Relaxed structures: HfZr2S6

In HfZr2S6, a fraction x of the Zr atoms was replaced by Ti. Every composition used one cell of 9 atoms with 2 of these sites, and the atoms and the lattice relaxed.

HfZr2S6 (C2/m), relaxed in rVV10:
{"group": "C2/m", "cell": {"a": 13.306, "b": 3.692, "c": 8.658, "beta": 103.7}, "sites": [["Hf", "2a", 0, 0, 0], ["S", "4i", 0.027, 0, 0.3036], ["S", "4i", 0.1377, 0.5, 0.0262], ["S", "4i", 0.1941, 0.5, 0.6388], ["Zr", "4i", 0.1666, 0.5, 0.3327]]}

HfZr2S6 (C2/m), relaxed in HSE06+D3(BJ):
{"group": "C2/m", "cell": {"a": 12.925, "b": 3.614, "c": 8.433, "beta": 103.1}, "sites": [["Hf", "2a", 0, 0, 0], ["S", "4i", 0.0253, 0, 0.3061], ["S", "4i", 0.1398, 0.5, 0.0246], ["S", "4i", 0.1925, 0.5, 0.6407], ["Zr", "4i", 0.1665, 0.5, 0.3329]]}

HfZrTiS6 (Cm), relaxed in HSE06+D3(BJ):
{"group": "Cm", "cell": {"a": 12.799, "b": 3.531, "c": 8.309, "beta": 104.13}, "sites": [["Hf", "2a", 0.0008, 0, 0.0062], ["S", "2a", 0.033, 0, 0.3156], ["S", "2a", 0.1441, 0.5, 0.0366], ["S", "2a", 0.1882, 0.5, 0.6289], ["S", "2a", 0.2995, 0, 0.3496], ["S", "2a", 0.3575, 0, 0.9755], ["S", "2a", 0.4777, 0.5, 0.6939], ["Ti", "2a", 0.1664, 0.5, 0.3331], ["Zr", "2a", 0.3328, 0, 0.6606]]}

HfTi2S6 (C2/m), relaxed in rVV10:
{"group": "C2/m", "cell": {"a": 13.056, "b": 3.529, "c": 8.4, "beta": 105.68}, "sites": [["Hf", "2a", 0, 0, 0], ["S", "4i", 0.0321, 0, 0.3141], ["S", "4i", 0.1444, 0.5, 0.0371], ["S", "4i", 0.1974, 0.5, 0.6368], ["Ti", "4i", 0.1673, 0.5, 0.3404]]}

HfTi2S6 (C2/m), relaxed in HSE06+D3(BJ):
{"group": "C2/m", "cell": {"a": 12.649, "b": 3.442, "c": 8.163, "beta": 105.08}, "sites": [["Hf", "2a", 0, 0, 0], ["S", "4i", 0.0309, 0, 0.317], ["S", "4i", 0.1472, 0.5, 0.0357], ["S", "4i", 0.1954, 0.5, 0.6385], ["Ti", "4i", 0.1677, 0.5, 0.3395]]}
